MgCuZn2O4 (P3m1)

This crystal was modelled from CdZnO2 (P3m1; itself made from ZnO by substitution) by replacing Cd by Cu, then making a 1 + 1 superlattice of Cu and Mg (0001) planes.

Method
We optimised the atoms and lattice with plane-wave PBEsol in GPAW, keeping the symmetry. We then ran SCAN (VASP) on the result. For comparison we relaxed it with the machine-learned potential SevenNet-l3i5.

Computing times, on virtual CPUs of a shared server
Method | k-points | One run
PBEsol (GPAW) | 13×13×4 | 3 min on 8 CPUs
SCAN (VASP) | 13×13×4 | not given
SevenNet-l3i5 | n/a | under 1 s on 1 CPU
One run is the wall time to compute the 8-atom cell from scratch, at fixed geometry with those k-points, plus any analysis of its bands, orbitals and charges, which differs between methods.

The density of states is a broadened average over interpolated bands, and can be 20% or more from the value at the Fermi level itself. The orbitals' densities at the program's own Fermi level add up to more than the PBEsol density of states. Two such values in three are over 10% too low, and some by half. PBEsol often misses the gap of magnetic compounds like this one. The spins were started parallel, and another order may lie lower.

Properties
Formation energy (eV/atom): PBEsol gives −1.471, SevenNet-l3i5 gives −1.458
Spin moment per atom (μB): PBEsol gives 0.05, SCAN gives 0.13
Volume per atom (Å³): PBEsol gives 11.70, SevenNet-l3i5 gives 12.20
Bulk modulus (GPa): SevenNet-l3i5 gives 120
Density of states within 0.4 eV of E_F (states/eV per atom): PBEsol gives 0.36, SCAN gives 0.25

It has no band gap in PBEsol, and the states at the Fermi level are mainly Cu d and O p. Local-orbital LDA in the program SIESTA disagrees on the formation energy, giving −1.841 eV/atom.

Stability
At 0 K, SevenNet-l3i5 finds no imaginary vibration in a supercell of 32 atoms.

Structure
The crystal is trigonal (P3m1). Its primitive cell in extended XYZ format, in Å:
8
Lattice="3.2356 0 0 -1.6178 2.8021 0 0 0 10.3279" pbc="T T T"
O 0 0 4.562
O 0 0 9.741
O 1.618 0.934 1.991
O 1.618 0.934 7.121
Zn 0 0 2.577
Zn 0 0 7.752
Mg 1.618 0.934 5.124
Cu 1.618 0.934 10.299